Crystal record: Ni12ZnGe3 (Im-3m)

Ni12ZnGe3 was built from Ni3Ge (Pm-3m) by replacing 25% of the Ge by Zn in an ordered pattern.

VASP relaxed the cell in PBEsol, with PBE PAW potentials (Ni, Zn, Ge_d), a 500 eV cutoff, Gaussian smearing of 0.1 eV. That geometry also served for r2SCAN (VASP). A copy was also relaxed with the machine-learned potential MACE-MPA-0.

Computing times, on virtual CPUs of a shared Intel Xeon server
Method | k-points | One run
PBEsol (VASP) | 7×7×7 | 3.1 min on 6 CPUs
r2SCAN (VASP) | 7×7×7 | 4.8 min on 16 CPUs
MACE-MPA-0 | n/a | under 1 s on 1 CPU
One run is the wall time to compute the 16-atom cell from scratch, at fixed geometry with those k-points, plus any analysis of its bands, orbitals and charges, which differs between methods.

The density of states is a broadened average over interpolated bands, and can be 20% or more from the value at the Fermi level itself. The spins were started parallel, and another order may lie lower.

The crystal is cubic (Im-3m). Its primitive cell in POSCAR format:
Ni12ZnGe3
1.0
3.525 3.525 3.525
-3.525 3.525 -3.525
-3.525 -3.525 3.525
Ni Zn Ge
12 1 3
Direct
0.501 0.2505 0.2505
0.499 0.7495 0.7495
0 0.2505 0.7495
0 0.7495 0.2505
0.2505 0.7495 0
0.2505 0.2505 0.501
0.7495 0.7495 0.499
0.7495 0.2505 0
0.2505 0 0.7495
0.2505 0.501 0.2505
0.7495 0 0.2505
0.7495 0.499 0.7495
0 0 0
0 0.5 0.5
0.5 0 0.5
0.5 0.5 0

Formation energy (eV/atom): PBEsol gives −0.290, MACE-MPA-0 gives −0.246
Spin moment per atom (μB): PBEsol gives 0.10, r2SCAN gives 0.16
Volume per atom (Å³): PBEsol gives 10.95, MACE-MPA-0 gives 11.40
Bulk modulus (GPa): MACE-MPA-0 gives 178
Density of states within 0.4 eV of E_F (states/eV per atom): PBEsol gives 0.96, r2SCAN gives 0.63

It has no band gap in PBEsol, and the states at the Fermi level are mainly Ni d.

At 0 K, MACE-MPA-0 finds no imaginary vibration at the zone centre.